Relaxed structures: Cr4Ru

Biaxial strain was applied to Cr4Ru in the (100) plane. Positive strain is tensile. Indices refer to the conventional cell of the ordered crystal (I4/m). On the cubic axes of the simpler crystal in which Cr and Ru aren't told apart, (100) is of the type {210}. The atoms and the rest of the lattice relaxed, so that the only stress is the imposed one.

Cr4Ru (I4/m), relaxed in PBEsol (VASP):
{"group": "I4/m", "cell": {"a": 6.408, "c": 2.833}, "sites": [["Cr", "8h", 0.1097, 0.6887, 0.5], ["Ru", "2a", 0, 0, 0]]}

Cr4Ru (I4/m), -1% biaxial strain in the (100) plane, relaxed in r2SCAN (VASP):
{"group": "C2/m", "cell": {"a": 9.088, "b": 2.819, "c": 6.364, "beta": 134.42}, "sites": [["Cr", "4i", 0.1094, 0.5, 0.4212], ["Cr", "4i", 0.1887, 0, 0.7957], ["Ru", "2a", 0, 0, 0]]}

Cr4Ru (I4/m), -1% biaxial strain in the (100) plane, relaxed in PBEsol (VASP):
{"group": "C2/m", "cell": {"a": 9.053, "b": 2.804, "c": 6.344, "beta": 134.38}, "sites": [["Cr", "4i", 0.1111, 0.5, 0.4227], ["Cr", "4i", 0.1886, 0, 0.7976], ["Ru", "2a", 0, 0, 0]]}

Cr4Ru (I4/m), -2% biaxial strain in the (100) plane, relaxed in r2SCAN (VASP):
{"group": "C2/m", "cell": {"a": 9.082, "b": 2.791, "c": 6.299, "beta": 133.79}, "sites": [["Cr", "4i", 0.1111, 0.5, 0.4233], ["Cr", "4i", 0.1885, 0, 0.7949], ["Ru", "2a", 0, 0, 0]]}

Cr4Ru (I4/m), -2% biaxial strain in the (100) plane, relaxed in PBEsol (VASP):
{"group": "C2/m", "cell": {"a": 9.04, "b": 2.776, "c": 6.28, "beta": 133.71}, "sites": [["Cr", "4i", 0.1125, 0.5, 0.4243], ["Cr", "4i", 0.1882, 0, 0.7968], ["Ru", "2a", 0, 0, 0]]}

Cr4Ru (I4/m), -3% biaxial strain in the (100) plane, relaxed in r2SCAN (VASP) (doubtful):
{"group": "C2/m", "cell": {"a": 9.073, "b": 2.762, "c": 6.235, "beta": 133.11}, "sites": [["Cr", "4i", 0.1127, 0.5, 0.4255], ["Cr", "4i", 0.1881, 0, 0.7941], ["Ru", "2a", 0, 0, 0]]}

Cr4Ru (I4/m), -3% biaxial strain in the (100) plane, relaxed in PBEsol (VASP):
{"group": "C2/m", "cell": {"a": 9.025, "b": 2.748, "c": 6.216, "beta": 132.97}, "sites": [["Cr", "4i", 0.114, 0.5, 0.4261], ["Cr", "4i", 0.1876, 0, 0.796], ["Ru", "2a", 0, 0, 0]]}

Cr4Ru (I4/m), -3% biaxial strain in the (100) plane, other dimensions held, relaxed in r2SCAN (VASP):
{"group": "C2/m", "cell": {"a": 8.955, "b": 2.762, "c": 6.235, "beta": 134.13}, "sites": [["Cr", "4i", 0.1109, 0.5, 0.7985], ["Cr", "4i", 0.1884, 0, 0.5808], ["Ru", "2a", 0, 0, 0]]}

Cr4Ru (I4/m), -3% biaxial strain in the (100) plane, other dimensions held, relaxed in PBEsol (VASP):
{"group": "C2/m", "cell": {"a": 8.928, "b": 2.748, "c": 6.216, "beta": 134.13}, "sites": [["Cr", "4i", 0.112, 0.5, 0.7999], ["Cr", "4i", 0.1882, 0, 0.5789], ["Ru", "2a", 0, 0, 0]]}
